Computed properties of Sc4As2PSe (P4/mmm)

This crystal was derived from Sc4As3Se (Pm-3m) by replacing 33.3% of the As by P in an ordered pattern.

We optimised the atoms and lattice with plane-wave r2SCAN in our DFT code, keeping the symmetry. For comparison we relaxed it with the hybrid HSE06 (our DFT code) and PBEsol (our DFT code).

Computing times, on virtual CPUs of a shared Intel Xeon server
Method | k-points | One run
r2SCAN (our DFT code) | 7×7×7 | 83 s on 1 CPU
r2SCAN (VASP) | 7×7×7 | not given
PBEsol (our DFT code) | 7×7×7 | 52 s on 1 CPU
MS2 (VASP) | 7×7×7 | not given
MS1 (VASP) | 7×7×7 | not given
HSEsol (our DFT code) | 6×6×6 | 88 s on 4 CPUs
HSE06 (our DFT code) | 6×6×6 | 98 s on 4 CPUs
One run is the wall time to compute the 8-atom cell from scratch, at fixed geometry with those k-points, plus any analysis of its bands, orbitals and charges, which differs between methods.

The formation energy's elemental references include orthorhombic P. HSE06 tends to make a metal's bands too wide and its moments too large, so a GGA is often nearer to measurement. The density of states is a broadened average over interpolated bands, and can be 20% or more from the value at the Fermi level itself.

data_Sc4As2PSe
_symmetry_space_group_name_H-M 'P4/mmm'
_symmetry_Int_Tables_number 123
_cell_length_a 5.426
_cell_length_b 5.426
_cell_length_c 5.427
_cell_angle_alpha 90
_cell_angle_beta 90
_cell_angle_gamma 90
loop_
_atom_site_label
_atom_site_fract_x
_atom_site_fract_y
_atom_site_fract_z
Sc1 0 0 0
Sc2 0.5 0.5 0
Sc3 0 0.5 0.5
P1 0 0 0.5
As1 0 0.5 0
Se1 0.5 0.5 0.5

At 0 K, PBEsol finds no imaginary vibration at the zone centre. Its r2SCAN energy of mixing from Sc4As3Se and Sc4P3Se in the Pm-3m structure is +6 meV/atom.

Formation energy (eV/atom): r2SCAN gives −1.738, HSE06 gives −1.713, PBEsol gives −1.561
Volume per atom (Å³): r2SCAN gives 19.97, HSE06 gives 19.84, PBEsol gives 19.28
Bulk modulus (GPa): r2SCAN gives 95, HSE06 gives 97, PBEsol gives 97
Density of states within 0.4 eV of E_F (states/eV per atom): r2SCAN gives 0.24, HSE06 gives 0.19, PBEsol gives 0.25
Shear modulus (GPa): r2SCAN gives 65, HSE06 gives 66, PBEsol gives 63
Debye temperature from elasticity (K): r2SCAN gives 459, HSE06 gives 462, PBEsol gives 448

It has no band gap in r2SCAN, and the states at the Fermi level are mainly Sc d. It has none in HSEsol or HSE06 either.